Relaxed structures: GeBiInTe4

In a sheet of strained GeBiInTe4, one Bi atom in 4 was replaced by Zr, Sn or Pb. All runs used one cell of 28 atoms, in which the atoms relaxed at a fixed lattice.

A sheet of GeBiInTe4, under +1% of biaxial strain in its plane, relaxed in PBE:
28
Lattice="8.7535 0 0 -4.3767 7.5807 0 0 0 23.8556" pbc="T T F"
Te 0 0 6.606
Te 4.377 0 6.606
Te -2.188 3.79 6.606
Te 2.188 3.79 6.606
In 0 2.527 8.057
In 4.377 2.527 8.057
In -2.188 6.317 8.057
In 2.188 6.317 8.057
Te 2.188 1.263 10.069
Te 6.565 1.263 10.069
Te 0 5.054 10.069
Te 4.377 5.054 10.069
Ge 0 0 11.732
Ge 4.377 0 11.732
Ge -2.188 3.79 11.732
Ge 2.188 3.79 11.732
Te 0 2.527 13.387
Te 4.377 2.527 13.387
Te -2.188 6.317 13.387
Te 2.188 6.317 13.387
Bi 2.188 1.263 15.499
Bi 6.565 1.263 15.499
Bi 0 5.054 15.499
Bi 4.377 5.054 15.499
Te 0 0 17.245
Te 4.377 0 17.245
Te -2.188 3.79 17.245
Te 2.188 3.79 17.245

Zr substituting for Bi in a sheet of GeBiInTe4, under +1% of biaxial strain in its plane, 1 in 4, spin-polarized, relaxed in PBE:
28
Lattice="8.7535 0 0 -4.3767 7.5807 0 0 0 23.8556" pbc="T T F"
Te 0.017 0.01 6.553
Te 4.36 0.01 6.553
Te 2.188 3.771 6.553
Te -2.188 3.79 6.661
In 2.188 6.317 7.922
In 0.033 2.508 8.049
In 4.344 2.508 8.049
In -2.188 6.355 8.049
Te 2.188 1.263 10.069
Te 6.565 1.276 10.143
Te -0.011 5.048 10.143
Te 4.387 5.048 10.143
Ge -2.188 3.79 11.601
Ge 2.188 3.817 11.752
Ge 0.023 7.567 11.752
Ge 4.354 7.567 11.752
Te 2.188 6.317 13.423
Te 0.148 2.441 13.538
Te 4.229 2.441 13.538
Te -2.188 6.488 13.538
Zr 2.188 1.263 15.327
Bi 6.565 1.267 15.546
Bi -0.003 5.052 15.546
Bi 4.38 5.052 15.546
Te 0.159 0.092 17.114
Te 4.218 0.092 17.114
Te 2.188 3.607 17.114
Te -2.188 3.79 17.292

Sn substituting for Bi in a sheet of GeBiInTe4, under +1% of biaxial strain in its plane, 1 in 4, relaxed in PBE:
28
Lattice="8.7535 0 0 -4.3767 7.5807 0 0 0 23.8556" pbc="T T F"
Te 4.378 0 6.609
Te 8.753 0 6.609
Te 2.188 3.791 6.609
Te -2.188 3.79 6.698
In 0.032 2.508 8.084
In 4.345 2.508 8.084
In 2.188 6.317 8.076
In -2.188 6.354 8.084
Te 6.565 1.242 10.086
Te 2.188 1.263 10.081
Te 0.019 5.065 10.086
Te 4.358 5.065 10.086
Ge -2.188 3.79 11.728
Ge 2.188 3.815 11.759
Ge 0.022 7.568 11.759
Ge 4.355 7.568 11.759
Te -0.016 2.536 13.37
Te 4.392 2.536 13.37
Te -2.188 6.299 13.37
Te 2.188 6.317 13.389
Sn 2.188 1.263 15.377
Bi 6.565 1.27 15.518
Bi -0.006 5.051 15.518
Bi 4.383 5.051 15.518
Te 0.078 0.045 17.166
Te 4.299 0.045 17.166
Te 2.188 3.701 17.166
Te -2.188 3.79 17.256

Pb substituting for Bi in a sheet of GeBiInTe4, under +1% of biaxial strain in its plane, 1 in 4, spin-polarized, relaxed in PBE:
28
Lattice="8.7535 0 0 -4.3767 7.5807 0 0 0 23.8556" pbc="T T F"
Te 0.014 0.008 6.621
Te 4.363 0.008 6.621
Te -2.188 3.79 6.631
Te 2.188 3.775 6.621
In -0.003 2.529 8.084
In 4.38 2.529 8.084
In -2.188 6.314 8.084
In 2.188 6.317 8.063
Te 6.565 1.237 10.05
Te 0.023 5.067 10.05
Te 4.354 5.067 10.05
Te 2.188 1.263 10.095
Ge 0.018 0.01 11.75
Ge 4.359 0.01 11.75
Ge -2.188 3.79 11.697
Ge 2.188 3.77 11.75
Te -0.051 2.556 13.298
Te 4.428 2.556 13.298
Te -2.188 6.258 13.298
Te 2.188 6.317 13.37
Bi 6.565 1.236 15.545
Pb 2.188 1.263 15.47
Bi 0.024 5.067 15.545
Bi 4.353 5.067 15.545
Te -2.188 3.79 17.247
Te 2.188 3.819 17.254
Te 0.025 7.566 17.254
Te 4.352 7.566 17.254
